Relaxed structures: IrPdCuGa

In IrPdCuGa, one Ga atom in 8 was replaced by Li, Cd or Sn. All runs used one cell of 32 atoms, in which the atoms and the lattice relaxed.

IrPdCuGa (F-43m), relaxed in r2SCAN+SOC:
{"group": "F-43m", "cell": {"a": 5.997}, "sites": [["Cu", "4d", 0.25, 0.25, 0.75], ["Ga", "4c", 0.25, 0.25, 0.25], ["Ir", "4a", 0, 0, 0], ["Pd", "4b", 0, 0, 0.5]]}

IrPdCuGa (F-43m), relaxed in HSE06:
{"group": "F-43m", "cell": {"a": 6.0}, "sites": [["Cu", "4d", 0.25, 0.25, 0.75], ["Ga", "4c", 0.25, 0.25, 0.25], ["Ir", "4a", 0, 0, 0], ["Pd", "4b", 0, 0, 0.5]]}

IrPdCuGa (F-43m), relaxed in HSEsol:
{"group": "F-43m", "cell": {"a": 5.945}, "sites": [["Cu", "4d", 0.25, 0.25, 0.75], ["Ga", "4c", 0.25, 0.25, 0.25], ["Ir", "4a", 0, 0, 0], ["Pd", "4b", 0, 0, 0.5]]}

Li substituting for Ga in IrPdCuGa (F-43m), 1 in 8, relaxed in r2SCAN:
{"group": "F-43m", "cell": {"a": 11.968}, "sites": [["Cu", "4c", 0.25, 0.25, 0.25], ["Cu", "4d", 0.25, 0.25, 0.75], ["Cu", "24f", 0, 0, 0.2465], ["Ga", "4b", 0, 0, 0.5], ["Ga", "24g", 0.0008, 0.25, 0.75], ["Ir", "16e", 0.1246, 0.1246, 0.6246], ["Ir", "16e", 0.1272, 0.1272, 0.1272], ["Li", "4a", 0, 0, 0], ["Pd", "16e", 0.1241, 0.1241, 0.8759], ["Pd", "16e", 0.1242, 0.1242, 0.3758]]}

Li substituting for Ga in IrPdCuGa (F-43m), 1 in 8, relaxed in PBEsol:
{"group": "F-43m", "cell": {"a": 11.92}, "sites": [["Cu", "4c", 0.25, 0.25, 0.25], ["Cu", "4d", 0.25, 0.25, 0.75], ["Cu", "24f", 0, 0, 0.2467], ["Ga", "4b", 0, 0, 0.5], ["Ga", "24g", 0.0008, 0.25, 0.75], ["Ir", "16e", 0.1246, 0.1246, 0.6246], ["Ir", "16e", 0.1269, 0.1269, 0.1269], ["Li", "4a", 0, 0, 0], ["Pd", "16e", 0.124, 0.124, 0.876], ["Pd", "16e", 0.1243, 0.1243, 0.3757]]}

Li substituting for Ga in IrPdCuGa (F-43m), 1 in 8, relaxed in HSE06:
{"group": "F-43m", "cell": {"a": 11.979}, "sites": [["Cu", "4c", 0.25, 0.25, 0.25], ["Cu", "4d", 0.25, 0.25, 0.75], ["Cu", "24f", 0, 0, 0.2467], ["Ga", "4b", 0, 0, 0.5], ["Ga", "24g", 0.0007, 0.25, 0.75], ["Ir", "16e", 0.1245, 0.1245, 0.6245], ["Ir", "16e", 0.1273, 0.1273, 0.1273], ["Li", "4a", 0, 0, 0], ["Pd", "16e", 0.1242, 0.1242, 0.3758], ["Pd", "16e", 0.1243, 0.1243, 0.8757]]}

Li substituting for Ga in IrPdCuGa (F-43m), 1 in 8, relaxed in HSEsol:
{"group": "F-43m", "cell": {"a": 11.868}, "sites": [["Cu", "4c", 0.25, 0.25, 0.25], ["Cu", "4d", 0.25, 0.25, 0.75], ["Cu", "24f", 0, 0, 0.2468], ["Ga", "4b", 0, 0, 0.5], ["Ga", "24g", 0.0007, 0.25, 0.75], ["Ir", "16e", 0.1245, 0.1245, 0.6245], ["Ir", "16e", 0.1271, 0.1271, 0.1271], ["Li", "4a", 0, 0, 0], ["Pd", "16e", 0.1243, 0.1243, 0.8757], ["Pd", "16e", 0.1243, 0.1243, 0.3757]]}

Cd substituting for Ga in IrPdCuGa (F-43m), 1 in 8, relaxed in r2SCAN:
{"group": "F-43m", "cell": {"a": 12.043}, "sites": [["Cd", "4a", 0, 0, 0], ["Cu", "4c", 0.25, 0.25, 0.25], ["Cu", "4d", 0.25, 0.25, 0.75], ["Cu", "24f", 0, 0, 0.2468], ["Ga", "4b", 0, 0, 0.5], ["Ga", "24g", 0.0005, 0.25, 0.75], ["Ir", "16e", 0.1242, 0.1242, 0.6242], ["Ir", "16e", 0.1301, 0.1301, 0.1301], ["Pd", "16e", 0.1238, 0.1238, 0.3762], ["Pd", "16e", 0.1285, 0.1285, 0.8715]]}

Cd substituting for Ga in IrPdCuGa (F-43m), 1 in 8, relaxed in PBEsol:
{"group": "F-43m", "cell": {"a": 11.993}, "sites": [["Cd", "4a", 0, 0, 0], ["Cu", "4c", 0.25, 0.25, 0.25], ["Cu", "4d", 0.25, 0.25, 0.75], ["Cu", "24f", 0, 0, 0.2468], ["Ga", "4b", 0, 0, 0.5], ["Ga", "24g", 0.0005, 0.25, 0.75], ["Ir", "16e", 0.1242, 0.1242, 0.6242], ["Ir", "16e", 0.1299, 0.1299, 0.1299], ["Pd", "16e", 0.1239, 0.1239, 0.3761], ["Pd", "16e", 0.1284, 0.1284, 0.8716]]}

Cd substituting for Ga in IrPdCuGa (F-43m), 1 in 8, relaxed in HSE06:
{"group": "F-43m", "cell": {"a": 12.055}, "sites": [["Cd", "4a", 0, 0, 0], ["Cu", "4c", 0.25, 0.25, 0.25], ["Cu", "4d", 0.25, 0.25, 0.75], ["Cu", "24f", 0, 0, 0.2469], ["Ga", "4b", 0, 0, 0.5], ["Ga", "24g", 0.0003, 0.25, 0.75], ["Ir", "16e", 0.1242, 0.1242, 0.6242], ["Ir", "16e", 0.1301, 0.1301, 0.1301], ["Pd", "16e", 0.1239, 0.1239, 0.3761], ["Pd", "16e", 0.1285, 0.1285, 0.8715]]}

Cd substituting for Ga in IrPdCuGa (F-43m), 1 in 8, relaxed in HSEsol:
{"group": "F-43m", "cell": {"a": 11.941}, "sites": [["Cd", "4a", 0, 0, 0], ["Cu", "4c", 0.25, 0.25, 0.25], ["Cu", "4d", 0.25, 0.25, 0.75], ["Cu", "24f", 0, 0, 0.2469], ["Ga", "4b", 0, 0, 0.5], ["Ga", "24g", 0.0004, 0.25, 0.75], ["Ir", "16e", 0.1242, 0.1242, 0.6242], ["Ir", "16e", 0.1299, 0.1299, 0.1299], ["Pd", "16e", 0.1239, 0.1239, 0.3761], ["Pd", "16e", 0.1284, 0.1284, 0.8716]]}

Sn substituting for Ga in IrPdCuGa (F-43m), 1 in 8, relaxed in r2SCAN:
{"group": "F-43m", "cell": {"a": 12.049}, "sites": [["Cu", "4c", 0.25, 0.25, 0.25], ["Cu", "4d", 0.25, 0.25, 0.75], ["Cu", "24f", 0, 0, 0.2504], ["Ga", "4b", 0, 0, 0.5], ["Ga", "24g", 0, 0.25, 0.25], ["Ir", "16e", 0.1248, 0.1248, 0.6248], ["Ir", "16e", 0.1276, 0.1276, 0.1276], ["Pd", "16e", 0.1246, 0.1246, 0.3754], ["Pd", "16e", 0.1279, 0.1279, 0.8721], ["Sn", "4a", 0, 0, 0]]}

Sn substituting for Ga in IrPdCuGa (F-43m), 1 in 8, relaxed in PBEsol:
{"group": "F-43m", "cell": {"a": 12.002}, "sites": [["Cu", "4c", 0.25, 0.25, 0.25], ["Cu", "4d", 0.25, 0.25, 0.75], ["Cu", "24f", 0, 0, 0.2502], ["Ga", "4b", 0, 0, 0.5], ["Ga", "24g", 0, 0.25, 0.75], ["Ir", "16e", 0.1247, 0.1247, 0.6247], ["Ir", "16e", 0.1276, 0.1276, 0.1276], ["Pd", "16e", 0.1246, 0.1246, 0.3754], ["Pd", "16e", 0.1279, 0.1279, 0.8721], ["Sn", "4a", 0, 0, 0]]}

Sn substituting for Ga in IrPdCuGa (F-43m), 1 in 8, relaxed in r2SCAN+SOC:
{"group": "F-43m", "cell": {"a": 12.053}, "sites": [["Cu", "4c", 0.25, 0.25, 0.25], ["Cu", "4d", 0.25, 0.25, 0.75], ["Cu", "24f", 0, 0, 0.2504], ["Ga", "4b", 0, 0, 0.5], ["Ga", "24g", 0, 0.25, 0.25], ["Ir", "16e", 0.1247, 0.1247, 0.6247], ["Ir", "16e", 0.1276, 0.1276, 0.1276], ["Pd", "16e", 0.1246, 0.1246, 0.3754], ["Pd", "16e", 0.1279, 0.1279, 0.8721], ["Sn", "4a", 0, 0, 0]]}

Sn substituting for Ga in IrPdCuGa (F-43m), 1 in 8, relaxed in HSE06:
{"group": "F-43m", "cell": {"a": 12.058}, "sites": [["Cu", "4c", 0.25, 0.25, 0.25], ["Cu", "4d", 0.25, 0.25, 0.75], ["Cu", "24f", 0, 0, 0.2504], ["Ga", "4b", 0, 0, 0.5], ["Ga", "24g", 0, 0.25, 0.75], ["Ir", "16e", 0.1249, 0.1249, 0.6249], ["Ir", "16e", 0.1273, 0.1273, 0.1273], ["Pd", "16e", 0.1247, 0.1247, 0.3753], ["Pd", "16e", 0.1276, 0.1276, 0.8724], ["Sn", "4a", 0, 0, 0]]}

Sn substituting for Ga in IrPdCuGa (F-43m), 1 in 8, relaxed in HSEsol:
{"group": "F-43m", "cell": {"a": 11.947}, "sites": [["Cu", "4c", 0.25, 0.25, 0.25], ["Cu", "4d", 0.25, 0.25, 0.75], ["Cu", "24f", 0, 0, 0.2504], ["Ga", "4b", 0, 0, 0.5], ["Ga", "24g", 0, 0.25, 0.75], ["Ir", "16e", 0.1248, 0.1248, 0.6248], ["Ir", "16e", 0.1274, 0.1274, 0.1274], ["Pd", "16e", 0.1247, 0.1247, 0.3753], ["Pd", "16e", 0.1276, 0.1276, 0.8724], ["Sn", "4a", 0, 0, 0]]}
